Crystal record: Cu5Hg2Al (I4/mmm)

Cu5Hg2Al was built from Cu5Zn2Al (I4/mmm) by replacing Zn by Hg.

Method
r2SCAN: meta-GGA DFT (our DFT code), gave the structure
HSE06: hybrid DFT (our DFT code), relaxed for itself
PBEsol: plane-wave DFT (our DFT code), relaxed for itself

Computing times, on virtual CPUs of a shared AMD EPYC server
Method | k-points | One run
r2SCAN (our DFT code) | 10×10×10 | 93 s on 1 CPU
PBEsol (our DFT code) | 10×10×10 | 59 s on 1 CPU
TM (VASP) | 10×10×10 | not given
r2SCAN+SOC (our DFT code) | 10×10×10 | 2.4 min on 2 CPUs
HSE06 (our DFT code) | 8×8×8 | 64 s on 12 CPUs
One run is the wall time to compute the 8-atom cell from scratch, at fixed geometry with those k-points, plus any analysis of its bands, orbitals and charges, which differs between methods.

The cell's proportions changed by 26% as it relaxed. A machine-learned potential finds that this structure, once disturbed, distorts and gains at least 16 meV per atom. r2SCAN: This metal's shear constants change too much with the k-mesh or smearing to give. HSE06 tends to make a metal's bands too wide and its moments too large, so a GGA is often nearer to measurement. The density of states is a broadened average over interpolated bands, and can be 20% or more from the value at the Fermi level itself.

Structure
The crystal is tetragonal (I4/mmm). Its primitive cell in JSON:
{"lattice_angstrom": [[-4.2324, 0.0, 0.0], [0.0, 4.2324, 0.0], [2.1162, -2.1162, -6.311]], "species": ["Al", "Cu", "Cu", "Cu", "Cu", "Cu", "Hg", "Hg"], "fractional": [[0.5, 0.5, 0.0], [0.0, 0.0, 0.0], [0.8939, 0.3939, 0.7878], [0.1061, 0.6061, 0.2122], [0.3939, 0.8939, 0.7878], [0.6061, 0.1061, 0.2122], [0.7528, 0.7528, 0.5055], [0.2472, 0.2472, 0.4945]]}

Stability
At 0 K, PBEsol finds it unstable, with imaginary vibration at the zone centre (down to 47i cm⁻¹). In r2SCAN it is unstable against its elements.

Properties
Formation energy (eV/atom): r2SCAN gives 0.027, HSE06 gives −0.039, PBEsol gives −0.012
Volume per atom (Å³): r2SCAN gives 14.13, HSE06 gives 14.50, PBEsol gives 13.89
Bulk modulus (GPa): r2SCAN gives 123, HSE06 gives 108, PBEsol gives 131
Density of states at E_F (states/eV per atom): r2SCAN gives 0.24, HSE06 gives 0.23, PBEsol gives 0.25

It has no band gap in r2SCAN. It has none in HSE06 either.